Relaxed structures: Ca2RhPt3Sn4

One point defect at a time was put into Ca2RhPt3Sn4: Ca vacancy; Pt-on-Sn antisite (site 2 of 3); Pt vacancy (4-fold site). The perfect cell has 30 atoms. Its lattice was held, and the atoms relaxed.

Ca2RhPt3Sn4 (P-4m2), relaxed in r2SCAN:
{"group": "P-4m2", "cell": {"a": 4.43, "c": 11.135}, "sites": [["Ca", "2g", 0, 0.5, 0.7545], ["Pt", "1b", 0.5, 0.5, 0], ["Pt", "2g", 0, 0.5, 0.3633], ["Rh", "1a", 0, 0, 0], ["Sn", "1c", 0.5, 0.5, 0.5], ["Sn", "1d", 0, 0, 0.5], ["Sn", "2g", 0, 0.5, 0.1292]]}

Ca2RhPt3Sn4 (P-4m2), relaxed in PBEsol:
{"group": "P-4m2", "cell": {"a": 4.388, "c": 11.163}, "sites": [["Ca", "2g", 0, 0.5, 0.7545], ["Pt", "1b", 0.5, 0.5, 0], ["Pt", "2g", 0, 0.5, 0.3622], ["Rh", "1a", 0, 0, 0], ["Sn", "1c", 0.5, 0.5, 0.5], ["Sn", "1d", 0, 0, 0.5], ["Sn", "2g", 0, 0.5, 0.1302]]}

A neutral Ca vacancy in Ca2RhPt3Sn4 (P-4m2), 30-atom cell, relaxed in r2SCAN:
29
Lattice="4.43 4.43 0 -8.86 4.43 0 0 0 11.135" pbc="T T T"
Rh -4.43 4.43 0.045
Pt -2.215 6.645 0.059
Sn -2.14 4.357 1.448
Sn -6.72 4.503 1.448
Sn 2.215 4.43 1.489
Ca -4.46 2.245 2.731
Ca -4.4 6.615 2.731
Pt -6.568 4.354 4.053
Pt 2.215 4.43 4.086
Pt -2.292 4.506 4.053
Sn -2.215 2.239 5.503
Sn -8.835 4.431 5.504
Sn -0.025 4.429 5.504
Sn -6.645 6.621 5.503
Sn -2.215 6.645 5.649
Sn -4.43 4.43 5.651
Pt 0 2.215 7.038
Pt 0.033 6.611 7.112
Pt -4.463 6.679 7.112
Ca 2.215 4.43 8.347
Ca -2.197 4.405 8.417
Ca -6.663 4.455 8.417
Sn -4.451 2.227 9.716
Sn 0 2.215 9.664
Sn -4.409 6.633 9.716
Pt -2.216 2.178 11.102
Pt 2.216 2.252 11.102
Rh 0.037 4.427 11.114
Rh 4.393 4.433 11.114

A neutral Ca vacancy in Ca2RhPt3Sn4 (P-4m2), 30-atom cell, relaxed in PBEsol:
29
Lattice="4.3875 4.3875 0 -8.775 4.3875 0 0 0 11.1626" pbc="T T T"
Rh -4.388 4.388 0.057
Pt -2.194 6.581 0.072
Sn -2.11 4.306 1.465
Sn 2.194 4.388 1.5
Sn -6.665 4.469 1.465
Ca -4.423 2.23 2.733
Ca -4.352 6.545 2.733
Pt -6.497 4.305 4.054
Pt 2.194 4.388 4.081
Pt -2.278 4.47 4.054
Sn -2.195 2.218 5.512
Sn -8.75 4.387 5.514
Sn -0.025 4.388 5.514
Sn -6.58 6.557 5.512
Sn -4.388 4.388 5.676
Sn -2.194 6.581 5.674
Pt 0 2.194 7.063
Pt 0.04 6.541 7.143
Pt -4.428 6.622 7.143
Ca -6.604 4.417 8.436
Ca -2.171 4.358 8.436
Ca 2.194 4.388 8.374
Sn -4.417 2.216 9.73
Sn 0 2.194 9.676
Sn -4.358 6.559 9.73
Pt -2.197 2.155 11.124
Pt 2.197 2.233 11.124
Rh 0.038 4.389 11.133
Rh 4.35 4.387 11.133

A neutral Pt-on-Sn antisite (site 2 of 3) in Ca2RhPt3Sn4 (P-4m2), 30-atom cell, relaxed in r2SCAN:
{"group": "C222", "cell": {"a": 6.265, "b": 18.795, "c": 11.135}, "sites": [["Ca", "4k", 0.25, 0.25, 0.7487], ["Ca", "8l", 0.2456, 0.0802, 0.2525], ["Pt", "2b", 0, 0.5, 0], ["Pt", "2d", 0, 0, 0.5], ["Pt", "4g", 0, 0.1693, 0], ["Pt", "4k", 0.25, 0.25, 0.371], ["Pt", "8l", 0.2379, 0.4172, 0.642], ["Rh", "2a", 0, 0, 0], ["Rh", "4g", 0, 0.3308, 0], ["Sn", "2c", 0, 0.5, 0.5], ["Sn", "4h", 0, 0.1564, 0.5], ["Sn", "4h", 0, 0.3333, 0.5], ["Sn", "4k", 0.25, 0.25, 0.1355], ["Sn", "8l", 0.2495, 0.4151, 0.8733]]}

A neutral Pt-on-Sn antisite (site 2 of 3) in Ca2RhPt3Sn4 (P-4m2), 30-atom cell, relaxed in PBEsol:
{"group": "C222", "cell": {"a": 6.205, "b": 18.615, "c": 11.163}, "sites": [["Ca", "4k", 0.25, 0.25, 0.7485], ["Ca", "8l", 0.245, 0.0801, 0.2527], ["Pt", "2b", 0, 0.5, 0], ["Pt", "2d", 0, 0, 0.5], ["Pt", "4g", 0, 0.1695, 0], ["Pt", "4k", 0.25, 0.25, 0.3702], ["Pt", "8l", 0.2388, 0.4176, 0.6428], ["Rh", "2a", 0, 0, 0], ["Rh", "4g", 0, 0.3305, 0], ["Sn", "2c", 0, 0.5, 0.5], ["Sn", "4h", 0, 0.1564, 0.5], ["Sn", "4h", 0, 0.3335, 0.5], ["Sn", "4k", 0.25, 0.25, 0.1367], ["Sn", "8l", 0.2492, 0.415, 0.8725]]}

A neutral Pt vacancy (4-fold site) in Ca2RhPt3Sn4 (P-4m2), 30-atom cell, relaxed in r2SCAN:
{"group": "C222", "cell": {"a": 6.265, "b": 18.795, "c": 11.135}, "sites": [["Ca", "4k", 0.25, 0.25, 0.758], ["Ca", "8l", 0.2311, 0.0843, 0.242], ["Pt", "4g", 0, 0.1627, 0], ["Pt", "4k", 0.25, 0.25, 0.3668], ["Pt", "8l", 0.2489, 0.4181, 0.6445], ["Rh", "2a", 0, 0, 0], ["Rh", "4g", 0, 0.327, 0], ["Sn", "2c", 0, 0.5, 0.5], ["Sn", "2d", 0, 0, 0.5], ["Sn", "4h", 0, 0.1646, 0.5], ["Sn", "4h", 0, 0.3354, 0.5], ["Sn", "4k", 0.25, 0.25, 0.1312], ["Sn", "8l", 0.2213, 0.4226, 0.8863]]}

A neutral Pt vacancy (4-fold site) in Ca2RhPt3Sn4 (P-4m2), 30-atom cell, relaxed in PBEsol:
{"group": "C222", "cell": {"a": 6.205, "b": 18.615, "c": 11.163}, "sites": [["Ca", "4k", 0.25, 0.25, 0.7596], ["Ca", "8l", 0.2276, 0.0845, 0.242], ["Pt", "4g", 0, 0.162, 0], ["Pt", "4k", 0.25, 0.25, 0.3658], ["Pt", "8l", 0.2486, 0.4182, 0.6468], ["Rh", "2a", 0, 0, 0], ["Rh", "4g", 0, 0.326, 0], ["Sn", "2c", 0, 0.5, 0.5], ["Sn", "2d", 0, 0, 0.5], ["Sn", "4h", 0, 0.1645, 0.5], ["Sn", "4h", 0, 0.3357, 0.5], ["Sn", "4k", 0.25, 0.25, 0.1323], ["Sn", "8l", 0.2156, 0.4239, 0.887]]}
